Relaxed structures: Ca2Zn3

In Ca2Zn3, one Ca atom in 12 was replaced by Na or Cd. All runs used one cell of 30 atoms, in which the atoms and the lattice relaxed.

Ca2Zn3 (P4/mbm), relaxed in PBEsol (VASP):
{"group": "P4/mbm", "cell": {"a": 7.013, "c": 4.553}, "sites": [["Ca", "4g", 0.1805, 0.6805, 0], ["Zn", "2b", 0, 0, 0.5], ["Zn", "4h", 0.1253, 0.3747, 0.5]]}

Na substituting for Ca in Ca2Zn3 (P4/mbm), 1 in 12, relaxed in PBEsol (VASP):
{"group": "Amm2", "cell": {"a": 13.914, "b": 10.362, "c": 9.139}, "sites": [["Ca", "2a", 0, 0, 0.329], ["Ca", "4c", 0.2996, 0, 0.3201], ["Ca", "4c", 0.3713, 0, 0.6721], ["Ca", "4d", 0, 0.1884, 0.9978], ["Ca", "8f", 0.3294, 0.1828, 0.9947], ["Na", "2a", 0, 0, 0.691], ["Zn", "2b", 0.5, 0, 0.1949], ["Zn", "2b", 0.5, 0, 0.9286], ["Zn", "4c", 0.1561, 0, 0.0865], ["Zn", "4c", 0.1792, 0, 0.8146], ["Zn", "4e", 0.5, 0.1272, 0.4449], ["Zn", "4e", 0.5, 0.2414, 0.7163], ["Zn", "8f", 0.1604, 0.227, 0.2685], ["Zn", "8f", 0.1699, 0.1223, 0.5497]]}

Cd substituting for Ca in Ca2Zn3 (P4/mbm), 1 in 12, relaxed in PBEsol (VASP):
{"group": "Amm2", "cell": {"a": 13.765, "b": 10.271, "c": 9.198}, "sites": [["Ca", "2a", 0, 0, 0.3262], ["Ca", "4c", 0.302, 0, 0.3253], ["Ca", "4c", 0.3655, 0, 0.6791], ["Ca", "4d", 0, 0.1821, 0.9828], ["Ca", "8f", 0.3276, 0.1833, 0.9991], ["Cd", "2a", 0, 0, 0.667], ["Zn", "2b", 0.5, 0, 0.1942], ["Zn", "2b", 0.5, 0, 0.9295], ["Zn", "4c", 0.1587, 0, 0.0916], ["Zn", "4c", 0.166, 0, 0.8169], ["Zn", "4e", 0.5, 0.1259, 0.4523], ["Zn", "4e", 0.5, 0.2401, 0.7251], ["Zn", "8f", 0.1641, 0.2267, 0.2642], ["Zn", "8f", 0.1644, 0.1228, 0.5459]]}
